Relaxed structures: InN

Films of InN with (11-20) faces were cut to different thicknesses. Each has the bulk's composition, and bare surfaces. The in-plane lattice was held at the bulk's, and all atoms relaxed.

InN (P63mc), relaxed in PBE (GPAW):
{"group": "P6_3mc", "cell": {"a": 3.573, "c": 5.777}, "sites": [["In", "2b", "1/3", "2/3", 0.9982], ["N", "2b", "1/3", "2/3", 0.3768]]}

The (11-20) surface of InN (P63mc), 3.6 Å film, relaxed in PBE (GPAW):
8
Lattice="5.7769 0 0 0 6.1884 0 0 0 14.7914" pbc="T T F"
N 3.687 1.042 6.477
N 0.799 5.146 6.477
In 5.7 0.796 6.889
In 2.812 5.392 6.889
In 2.812 2.298 7.902
In 5.7 3.891 7.902
N 0.799 2.052 8.315
N 3.687 4.137 8.315

The (11-20) surface of InN (P63mc), 5.4 Å film, relaxed in PBE (GPAW):
12
Lattice="5.7769 0 0 0 6.1884 0 0 0 16.5827" pbc="T T F"
N 3.638 1.088 6.457
N 0.75 5.1 6.457
In 5.694 0.832 6.662
In 2.806 5.356 6.662
N 0.765 2.048 8.291
In 2.955 2.089 8.291
In 0.067 4.099 8.291
N 3.653 4.14 8.291
In 5.694 0.832 9.921
In 2.806 5.356 9.921
N 3.638 1.088 10.126
N 0.75 5.1 10.126

The (11-20) surface of InN (P63mc), 7.2 Å film, relaxed in PBE (GPAW):
16
Lattice="5.7769 0 0 0 6.1884 0 0 0 18.3741" pbc="T T F"
N 3.633 1.07 6.463
N 0.745 5.119 6.463
In 5.684 0.837 6.726
In 2.795 5.352 6.726
In 2.931 2.088 8.224
In 0.043 4.1 8.224
N 0.75 2.053 8.297
N 3.638 4.136 8.297
N 3.638 1.041 10.077
N 0.75 5.147 10.077
In 0.043 1.006 10.151
In 2.931 5.183 10.151
In 2.795 2.258 11.648
In 5.684 3.931 11.648
N 0.745 2.025 11.911
N 3.633 4.164 11.911

The (11-20) surface of InN (P63mc), 9.0 Å film, relaxed in PBE (GPAW):
20
Lattice="5.7769 0 0 0 6.1884 0 0 0 20.1655" pbc="T T F"
N 3.624 1.074 6.464
N 0.735 5.114 6.464
In 5.674 0.833 6.709
In 2.785 5.355 6.709
N 0.747 2.06 8.282
In 2.932 2.078 8.251
In 0.043 4.11 8.251
N 3.635 4.128 8.282
In 0.036 1.02 10.083
N 3.619 1.054 10.083
N 0.731 5.135 10.083
In 2.924 5.169 10.083
N 0.747 2.06 11.883
In 2.932 2.078 11.915
In 0.043 4.11 11.915
N 3.635 4.128 11.883
In 5.674 0.833 13.456
In 2.785 5.355 13.456
N 3.624 1.074 13.702
N 0.735 5.114 13.702
